Computed properties of Ta2Nb2As7P (P1)

Ta2Nb2As7P was built from TaNbAs4 (Cm) by replacing 12.5% of the As by P in an ordered pattern.

Method
Structure relaxed by r2SCAN in our DFT code. Relaxed separately: PBEsol (our DFT code), the machine-learned potential PET-OMat-S and the hybrid HISS (our DFT code).

Computing times, on virtual CPUs of a shared AMD EPYC server
Method | k-points | One run
r2SCAN (our DFT code) | 5×4×4 | 3.1 min on 1 CPU
PBEsol (our DFT code) | 5×4×4 | 1.7 min on 1 CPU
SCAN (VASP) | 5×4×4 | not given
TM (VASP) | 5×4×4 | not given
HSE06 (VASP) | 3×2×2 | not given
HISS (our DFT code) | 3×3×3 | 1.9 min on 2 CPUs
PET-OMat-S | n/a | under 1 s on 1 CPU
One run is the wall time to compute the 12-atom cell from scratch, at fixed geometry with those k-points, plus any analysis of its bands, orbitals and charges, which differs between methods. Semilocal runs correct the energies, forces and stresses of HISS (our DFT code) for a coarse k-mesh, and a single run's time leaves them out.

The formation energy's elemental references include orthorhombic P. HISS is a doubly range-separated hybrid on PBE, with exact exchange only at middle range.

Properties
Property | r2SCAN | PBEsol | PET-OMat-S | HISS
Formation energy (eV/atom) | −0.595 | −0.582 | −0.457 | n/a
Volume per atom (Å³) | 17.84 | 17.38 | 18.13 | 17.37
Bulk modulus (GPa) | 143 | 146 | 119 | n/a
Shear modulus (GPa) | 103 | 103 | 78 | n/a
Debye temperature from elasticity (K) | 437 | 436 | 383 | n/a

It has no band gap in r2SCAN. It has none in HISS either.

Stability
At 0 K, PBEsol finds no imaginary vibration at the zone centre. Its r2SCAN energy of mixing from TaNbAs4 and TaNbP4 in the Cm structure is +7 meV/atom.

Structure
The crystal is triclinic (P1). Its primitive cell in fractional coordinates:
a, b, c = 4.957, 6.817, 7.003 Å; α, β, γ = 104.08°, 88.7°, 69.9°
P 0.6407 0.6731 0.3326
As 0.6339 0.173 0.3306
As 0.149 0.782 0.2771
As 0.1292 0.2877 0.2758
As 0.1725 0.132 0.6981
As 0.1752 0.6304 0.6991
As 0.583 0.3313 0.9092
As 0.5844 0.832 0.9109
Nb 0.7612 0.9578 0.6041
Nb 0.7598 0.4639 0.6052
Ta 0.0004 0.9996 0.0007
Ta 0.9952 0.5033 0.005